Crystal record: Fe5Mn4Pt (P4/mmm)

This crystal was modelled from Fe5Co4Ni (P4/mmm; itself made from CoFe by substitution) by replacing Ni by Pt, then replacing Co by Mn.

How was it computed?
We optimised the atoms and lattice with plane-wave PBEsol, keeping the symmetry. For comparison we relaxed it with the machine-learned potential PET-OMat-S.

Computing times, on virtual CPUs of a shared Intel Xeon (Granite Rapids) server
Method | k-points | One run
PBEsol | 12×12×2 | 1.9 min on 4 CPUs
PET-OMat-S | n/a | under 1 s on 1 CPU
One run is the wall time to compute the 10-atom cell from scratch, at fixed geometry with those k-points, plus any analysis of its bands, orbitals and charges, which differs between methods.

The formation energy's elemental references include antiferromagnetic fcc Mn. The density of states is a broadened average over interpolated bands, and can be 20% or more from the value at the Fermi level itself. Bulk Fe5Mn4Pt was computed with parallel spins. At its relaxed geometry under PBEsol, the lower of two antiparallel starts ends within 15 meV per magnetic atom, so the true order is left open.

Where are the atoms?
Tetragonal, P4/mmm (No. 123), with a = 2.756 Å, c = 14.703 Å
Fe 2g (0, 0, 0.3798), 2g (0, 0, 0.1898), 1a (0, 0, 0)
Mn 2h (1/2, 1/2, 0.2850), 2h (1/2, 1/2, 0.0947)
Pt 1d (1/2, 1/2, 1/2)

What does the calculation predict?
Property | PBEsol | PET-OMat-S
Formation energy (eV/atom) | 0.071 | 0.054
Spin moment per atom (μB) | 1.45 | n/a
Volume per atom (Å³) | 11.17 | 11.74
Bulk modulus (GPa) | n/a | 171
Density of states at E_F (states/eV per atom) | 1.24 | n/a

It has no band gap in PBEsol, and the states at the Fermi level are mainly Mn d and Fe d.

What is known of its stability?
At 0 K, PET-OMat-S finds no imaginary vibration in a supercell of 40 atoms. In PBEsol it is unstable against its elements.